Relaxed structures: Ti3Mo3Ru7

In Ti3Mo3Ru7, one Mo atom in 12 (next to 4 Mo and 12 Ru) was replaced by Hf or W. All runs used one cell of 52 atoms, in which the atoms and the lattice relaxed.

Ti3Mo3Ru7 (R3m), relaxed in r2SCAN:
{"group": "R3m", "cell": {"a": 5.058, "c": 26.464}, "sites": [["Mo", "3a", 0, 0, 0.3496], ["Mo", "3a", 0, 0, 0.4513], ["Mo", "3a", 0, 0, 0.6525], ["Ru", "3a", 0, 0, 0.0001], ["Ru", "9b", 0.0037, 0.5019, 0.4107], ["Ru", "9b", 0.1693, 0.3386, 0.9229], ["Ti", "3a", 0, 0, 0.1665], ["Ti", "3a", 0, 0, 0.5457], ["Ti", "3a", 0, 0, 0.8336]]}

Ti3Mo3Ru7 (R3m), relaxed in PBEsol:
{"group": "R3m", "cell": {"a": 5.031, "c": 26.305}, "sites": [["Mo", "3a", 0, 0, 0.3497], ["Mo", "3a", 0, 0, 0.4514], ["Mo", "3a", 0, 0, 0.6519], ["Ru", "3a", 0, 0, 0.0002], ["Ru", "9b", 0.0039, 0.502, 0.4108], ["Ru", "9b", 0.1692, 0.3384, 0.9228], ["Ti", "3a", 0, 0, 0.1665], ["Ti", "3a", 0, 0, 0.5457], ["Ti", "3a", 0, 0, 0.8337]]}

Ti3Mo3Ru7 (R3m), relaxed in r2SCAN+SOC:
{"group": "R3m", "cell": {"a": 5.059, "c": 26.459}, "sites": [["Mo", "3a", 0, 0, 0.3496], ["Mo", "3a", 0, 0, 0.4512], ["Mo", "3a", 0, 0, 0.6526], ["Ru", "3a", 0, 0, 0.0001], ["Ru", "9b", 0.0037, 0.5018, 0.4107], ["Ru", "9b", 0.1693, 0.3386, 0.9229], ["Ti", "3a", 0, 0, 0.1664], ["Ti", "3a", 0, 0, 0.5458], ["Ti", "3a", 0, 0, 0.8336]]}

Ti3Mo3Ru7 (R3m), relaxed in HSE06:
{"group": "R3m", "cell": {"a": 5.029, "c": 26.313}, "sites": [["Mo", "3a", 0, 0, 0.3462], ["Mo", "3a", 0, 0, 0.5491], ["Mo", "3a", 0, 0, 0.6513], ["Ru", "3a", 0, 0, 0.9999], ["Ru", "9b", 0.005, 0.5025, 0.4104], ["Ru", "9b", 0.168, 0.336, 0.9228], ["Ti", "3a", 0, 0, 0.1668], ["Ti", "3a", 0, 0, 0.4538], ["Ti", "3a", 0, 0, 0.8334]]}

Hf substituting for Mo (next to 4 Mo and 12 Ru) in Ti3Mo3Ru7 (R3m), 1 in 12, relaxed in r2SCAN:
{"group": "R3m", "cell": {"a": 10.177, "c": 26.375}, "sites": [["Hf", "3a", 0, 0, 0.1539], ["Mo", "3a", 0, 0, 0.0488], ["Mo", "3a", 0, 0, 0.8511], ["Mo", "9b", 0.0084, 0.5042, 0.0492], ["Mo", "9b", 0.1784, 0.3568, 0.4836], ["Mo", "9b", 0.1803, 0.3606, 0.179], ["Ru", "3a", 0, 0, 0.4992], ["Ru", "9b", 0.0058, 0.5029, 0.5003], ["Ru", "9b", 0.0817, 0.1634, 0.7552], ["Ru", "9b", 0.0855, 0.1711, 0.5768], ["Ru", "9b", 0.1671, 0.0836, 0.2466], ["Ru", "9b", 0.1681, 0.084, 0.4217], ["Ru", "18c", 0.0018, 0.2527, 0.0889], ["Ru", "18c", 0.0837, 0.4136, 0.5774], ["Ti", "3a", 0, 0, 0.3333], ["Ti", "3a", 0, 0, 0.6646], ["Ti", "3a", 0, 0, 0.9558], ["Ti", "9b", 0.0034, 0.5017, 0.953], ["Ti", "9b", 0.1672, 0.3344, 0.999], ["Ti", "9b", 0.1676, 0.3351, 0.6673]]}

Hf substituting for Mo (next to 4 Mo and 12 Ru) in Ti3Mo3Ru7 (R3m), 1 in 12, relaxed in PBEsol:
{"group": "R3m", "cell": {"a": 10.104, "c": 26.268}, "sites": [["Hf", "3a", 0, 0, 0.6536], ["Mo", "3a", 0, 0, 0.3498], ["Mo", "3a", 0, 0, 0.5483], ["Mo", "9b", 0.0038, 0.5019, 0.5489], ["Mo", "9b", 0.1728, 0.3457, 0.9831], ["Mo", "9b", 0.1776, 0.3552, 0.6807], ["Ru", "3a", 0, 0, 0.9997], ["Ru", "9b", 0.002, 0.501, 0], ["Ru", "9b", 0.082, 0.164, 0.256], ["Ru", "9b", 0.0853, 0.1706, 0.0772], ["Ru", "9b", 0.1665, 0.0833, 0.7471], ["Ru", "9b", 0.1685, 0.0842, 0.9225], ["Ru", "18c", 0.0018, 0.2526, 0.5881], ["Ru", "18c", 0.0839, 0.4142, 0.0768], ["Ti", "3a", 0, 0, 0.1653], ["Ti", "3a", 0, 0, 0.4549], ["Ti", "3a", 0, 0, 0.8346], ["Ti", "9b", 0.002, 0.501, 0.4536], ["Ti", "9b", 0.1672, 0.3344, 0.4991], ["Ti", "9b", 0.1675, 0.3349, 0.1667]]}

Hf substituting for Mo (next to 4 Mo and 12 Ru) in Ti3Mo3Ru7 (R3m), 1 in 12, relaxed in r2SCAN+SOC:
{"group": "R3m", "cell": {"a": 10.178, "c": 26.38}, "sites": [["Hf", "3a", 0, 0, 0.6536], ["Mo", "3a", 0, 0, 0.3512], ["Mo", "3a", 0, 0, 0.5488], ["Mo", "9b", 0.0091, 0.5046, 0.5492], ["Mo", "9b", 0.1788, 0.3576, 0.9836], ["Mo", "9b", 0.1805, 0.3609, 0.6791], ["Ru", "3a", 0, 0, 0.9993], ["Ru", "9b", 0.0066, 0.5033, 0.0003], ["Ru", "9b", 0.0817, 0.1634, 0.2549], ["Ru", "9b", 0.0855, 0.1711, 0.0769], ["Ru", "9b", 0.1669, 0.0835, 0.7462], ["Ru", "9b", 0.1681, 0.084, 0.9218], ["Ru", "18c", 0.0019, 0.2528, 0.589], ["Ru", "18c", 0.0835, 0.4135, 0.0776], ["Ti", "3a", 0, 0, 0.1646], ["Ti", "3a", 0, 0, 0.4559], ["Ti", "3a", 0, 0, 0.8333], ["Ti", "9b", 0.0037, 0.5018, 0.453], ["Ti", "9b", 0.1671, 0.3343, 0.499], ["Ti", "9b", 0.1677, 0.3353, 0.1673]]}

Hf substituting for Mo (next to 4 Mo and 12 Ru) in Ti3Mo3Ru7 (R3m), 1 in 12, relaxed in HSE06:
{"group": "R3m", "cell": {"a": 10.18, "c": 26.035}, "sites": [["Hf", "3a", 0, 0, 0.8453], ["Mo", "3a", 0, 0, 0.1469], ["Mo", "3a", 0, 0, 0.9498], ["Mo", "9b", 0.0356, 0.5178, 0.1563], ["Mo", "9b", 0.0366, 0.5183, 0.8493], ["Mo", "9b", 0.1744, 0.3488, 0.2839], ["Ru", "3a", 0, 0, 0.5016], ["Ru", "9b", 0.0842, 0.1683, 0.5802], ["Ru", "9b", 0.0845, 0.169, 0.7533], ["Ru", "9b", 0.162, 0.081, 0.2464], ["Ru", "9b", 0.1719, 0.0859, 0.4241], ["Ru", "9b", 0.1752, 0.3503, 0.8326], ["Ru", "18c", 0.0052, 0.2546, 0.088], ["Ru", "18c", 0.0799, 0.4116, 0.5765], ["Ti", "3a", 0, 0, 0.0418], ["Ti", "3a", 0, 0, 0.3383], ["Ti", "3a", 0, 0, 0.6688], ["Ti", "9b", 0.0023, 0.5012, 0.3347], ["Ti", "9b", 0.0061, 0.503, 0.6643], ["Ti", "9b", 0.17, 0.34, 0.3818]]}

W substituting for Mo (next to 4 Mo and 12 Ru) in Ti3Mo3Ru7 (R3m), 1 in 12, relaxed in r2SCAN:
{"group": "R3m", "cell": {"a": 10.146, "c": 26.365}, "sites": [["Mo", "3a", 0, 0, 0.3462], ["Mo", "3a", 0, 0, 0.5458], ["Mo", "9b", 0.021, 0.5105, 0.3487], ["Mo", "9b", 0.0221, 0.511, 0.6494], ["Mo", "9b", 0.1713, 0.3427, 0.8834], ["Ru", "3a", 0, 0, 0.0021], ["Ru", "9b", 0.083, 0.166, 0.2595], ["Ru", "9b", 0.0852, 0.1704, 0.08], ["Ru", "9b", 0.163, 0.0815, 0.7487], ["Ru", "9b", 0.1699, 0.085, 0.9245], ["Ru", "9b", 0.1759, 0.3517, 0.3329], ["Ru", "18c", 0.0028, 0.2516, 0.5865], ["Ru", "18c", 0.0847, 0.4151, 0.0737], ["Ti", "3a", 0, 0, 0.1687], ["Ti", "3a", 0, 0, 0.4514], ["Ti", "3a", 0, 0, 0.8377], ["Ti", "9b", 0.0005, 0.5002, 0.8328], ["Ti", "9b", 0.1667, 0.3335, 0.4983], ["Ti", "9b", 0.1705, 0.3409, 0.7885], ["W", "3a", 0, 0, 0.6468]]}

W substituting for Mo (next to 4 Mo and 12 Ru) in Ti3Mo3Ru7 (R3m), 1 in 12, relaxed in PBEsol:
{"group": "R3m", "cell": {"a": 10.073, "c": 26.267}, "sites": [["Mo", "3a", 0, 0, 0.1526], ["Mo", "3a", 0, 0, 0.9532], ["Mo", "9b", 0.0055, 0.5027, 0.9507], ["Mo", "9b", 0.1722, 0.3445, 0.4844], ["Mo", "9b", 0.1734, 0.3469, 0.1834], ["Ru", "3a", 0, 0, 0.4989], ["Ru", "9b", 0.0128, 0.5064, 0.5005], ["Ru", "9b", 0.0818, 0.1637, 0.7531], ["Ru", "9b", 0.0846, 0.1692, 0.5764], ["Ru", "9b", 0.1655, 0.0827, 0.2417], ["Ru", "9b", 0.1696, 0.0848, 0.4211], ["Ru", "18c", 0.0026, 0.2514, 0.0917], ["Ru", "18c", 0.0847, 0.4156, 0.5794], ["Ti", "3a", 0, 0, 0.0476], ["Ti", "3a", 0, 0, 0.3321], ["Ti", "3a", 0, 0, 0.6642], ["Ti", "9b", 0.0003, 0.5002, 0.3345], ["Ti", "9b", 0.0042, 0.5021, 0.045], ["Ti", "9b", 0.1668, 0.3337, 0.0004], ["W", "3a", 0, 0, 0.8511]]}

W substituting for Mo (next to 4 Mo and 12 Ru) in Ti3Mo3Ru7 (R3m), 1 in 12, relaxed in r2SCAN+SOC:
{"group": "R3m", "cell": {"a": 10.148, "c": 26.364}, "sites": [["Mo", "3a", 0, 0, 0.3463], ["Mo", "3a", 0, 0, 0.546], ["Mo", "9b", 0.0202, 0.5101, 0.3487], ["Mo", "9b", 0.0217, 0.5109, 0.6495], ["Mo", "9b", 0.1712, 0.3424, 0.8834], ["Ru", "3a", 0, 0, 0.0022], ["Ru", "9b", 0.083, 0.166, 0.2594], ["Ru", "9b", 0.0852, 0.1704, 0.08], ["Ru", "9b", 0.1631, 0.0816, 0.7487], ["Ru", "9b", 0.1699, 0.0849, 0.9245], ["Ru", "9b", 0.1758, 0.3515, 0.3328], ["Ru", "18c", 0.0028, 0.2516, 0.5865], ["Ru", "18c", 0.0847, 0.4152, 0.0738], ["Ti", "3a", 0, 0, 0.1685], ["Ti", "3a", 0, 0, 0.4513], ["Ti", "3a", 0, 0, 0.8377], ["Ti", "9b", 0.0005, 0.5003, 0.8328], ["Ti", "9b", 0.1668, 0.3336, 0.4983], ["Ti", "9b", 0.1702, 0.3405, 0.7884], ["W", "3a", 0, 0, 0.6471]]}

W substituting for Mo (next to 4 Mo and 12 Ru) in Ti3Mo3Ru7 (R3m), 1 in 12, relaxed in HSE06:
{"group": "R3m", "cell": {"a": 10.232, "c": 25.68}, "sites": [["Mo", "3a", 0, 0, 0.3469], ["Mo", "3a", 0, 0, 0.5407], ["Mo", "9b", 0.0147, 0.5073, 0.3502], ["Mo", "9b", 0.0341, 0.5171, 0.6513], ["Mo", "9b", 0.1779, 0.3558, 0.8885], ["Ru", "3a", 0, 0, 0.0069], ["Ru", "9b", 0.0841, 0.1682, 0.2648], ["Ru", "9b", 0.0865, 0.173, 0.0892], ["Ru", "9b", 0.164, 0.082, 0.7549], ["Ru", "9b", 0.1689, 0.0845, 0.9273], ["Ru", "9b", 0.1939, 0.3877, 0.3309], ["Ru", "18c", 0.0055, 0.2552, 0.5821], ["Ru", "18c", 0.0863, 0.4186, 0.0679], ["Ti", "3a", 0, 0, 0.1691], ["Ti", "3a", 0, 0, 0.4503], ["Ti", "3a", 0, 0, 0.8439], ["Ti", "9b", 0.0032, 0.5016, 0.1613], ["Ti", "9b", 0.1672, 0.3344, 0.7849], ["Ti", "9b", 0.1688, 0.3377, 0.1638], ["W", "3a", 0, 0, 0.6414]]}
